SnMoSe4 (P2/m)

The starting structure is that of SnSe2 (P-3m1), with half of the Sn replaced by Mo in one ordered arrangement.

Method
Structure relaxed by rev-vdW-DF2 in the program VASP.

Computing times, on virtual CPUs of a shared server
Method | k-points | One run
rev-vdW-DF2 (VASP) | 6×10×5 | 1.8 min on 2 CPUs
rSCAN (VASP) | 6×10×5 | 4.1 min on 2 CPUs
One run is the wall time to compute the 6-atom cell from scratch, at fixed geometry with those k-points, plus any analysis of its bands, orbitals and charges, which differs between methods.

A machine-learned potential finds that this structure, once disturbed, distorts and gains at least 39 meV per atom. The density of states is a broadened average over interpolated bands, and can be 20% or more from the value at the Fermi level itself.

Properties
Property | rev-vdW-DF2
Formation energy (eV/atom) | −0.330
Volume per atom (Å³) | 23.48
Density of states at E_F (states/eV per atom) | 0.55

It has no band gap in rev-vdW-DF2, and the states at the Fermi level are mainly Mo d and Se p.

Structure
data_SnMoSe4
_symmetry_space_group_name_H-M 'P2/m'
_symmetry_Int_Tables_number 10
_cell_length_a 5.726
_cell_length_b 3.561
_cell_length_c 6.918
_cell_angle_alpha 90
_cell_angle_beta 92.97
_cell_angle_gamma 90
loop_
_atom_site_label
_atom_site_fract_x
_atom_site_fract_y
_atom_site_fract_z
Se1 0.7376 0.5 0.1493
Se2 0.2728 0 0.2964
Mo1 0 0 0
Sn1 0 0.5 0.5